Computed properties of Na6ZnAlSn (Cm)

This crystal was derived from Na6ZnSn2 (C2/m) by making a 1 + 1 superlattice of Sn and Al (001) planes.

We optimised the atoms and lattice with plane-wave PBE in our DFT code, keeping the symmetry. We then ran r2SCAN (VASP) on the result. For comparison we relaxed it with the machine-learned potential SevenNet-l3i5.

Computing times, on virtual CPUs of a shared Intel Xeon (Granite Rapids) server
Method | k-points | One run
PBE (our DFT code) | 7×7×4 | 2.7 min on 1 CPU
r2SCAN (VASP) | 7×7×4 | not given
SevenNet-l3i5 | n/a | under 1 s on 1 CPU
One run is the wall time to compute the 9-atom cell from scratch, at fixed geometry with those k-points, plus any analysis of its bands, orbitals and charges, which differs between methods.

The cell's proportions changed by 28% as it relaxed. The relaxed crystal lies within 0.1 Å of the higher symmetry R3m. In a test of crystals so near a higher symmetry, about one in twenty had stopped over 1 meV per atom short of its minimum. The density of states is a broadened average over interpolated bands, and can be 20% or more from the value at the Fermi level itself.

Property | PBE | SevenNet-l3i5 | r2SCAN
Formation energy (eV/atom) | −0.030 | −0.048 | n/a
Volume per atom (Å³) | 28.62 | 28.36 | n/a
Bulk modulus (GPa) | n/a | 17 | n/a
Density of states within 0.4 eV of E_F (states/eV per atom) | 0.35 | n/a | 0.30

It has no band gap in PBE. Local-orbital PBE in the program CP2K has no result, as it failed a test of convergence.

At 0 K, SevenNet-l3i5 finds no imaginary vibration in a supercell of 36 atoms.

Monoclinic, Cm (No. 8), with a = 9.486 Å, b = 5.481 Å, c = 10.409 Å, β = 107.8°
Na 2a (0.579, 0, 0.7349), 2a (0.808, 0, 0.4231), 2a (0.699, 0, 0.0972), 2a (0.192, 0, 0.5759), 2a (0.424, 0, 0.2745), 2a (0.302, 0, 0.9067)
Zn 2a (0.997, 0, 0.9914)
Al 2a (0.915, 0, 0.7423)
Sn 2a (0.084, 0, 0.2540)